Relaxed structures: GeSiP2

Hydrostatic pressure was applied to GeSiP2. The atoms and the lattice relaxed at each pressure.

GeSiP2 (P3m1), unstable to distortion according to a learned potential, relaxed in rVV10:
{"group": "P3m1", "cell": {"a": 3.623, "c": 8.343}, "sites": [["Ge", "1b", "1/3", "2/3", 0.4634], ["P", "1a", 0, 0, 0.3169], ["P", "1b", "1/3", "2/3", 0.9259], ["Si", "1a", 0, 0, 0.0439]]}

GeSiP2 (P3m1), at 0.5 GPa, relaxed in rVV10:
{"group": "P3m1", "cell": {"a": 3.613, "c": 8.247}, "sites": [["Ge", "1b", "1/3", "2/3", 0.4664], ["P", "1a", 0, 0, 0.3182], ["P", "1b", "1/3", "2/3", 0.923], ["Si", "1a", 0, 0, 0.0424]]}

GeSiP2 (P3m1), at 1 GPa, relaxed in rVV10:
{"group": "P3m1", "cell": {"a": 3.603, "c": 8.171}, "sites": [["Ge", "1b", "1/3", "2/3", 0.4688], ["P", "1a", 0, 0, 0.3192], ["P", "1b", "1/3", "2/3", 0.9206], ["Si", "1a", 0, 0, 0.0413]]}

GeSiP2 (P3m1), at 2 GPa, relaxed in rVV10:
{"group": "P3m1", "cell": {"a": 3.586, "c": 8.054}, "sites": [["Ge", "1b", "1/3", "2/3", 0.4726], ["P", "1a", 0, 0, 0.3208], ["P", "1b", "1/3", "2/3", 0.9171], ["Si", "1a", 0, 0, 0.0396]]}
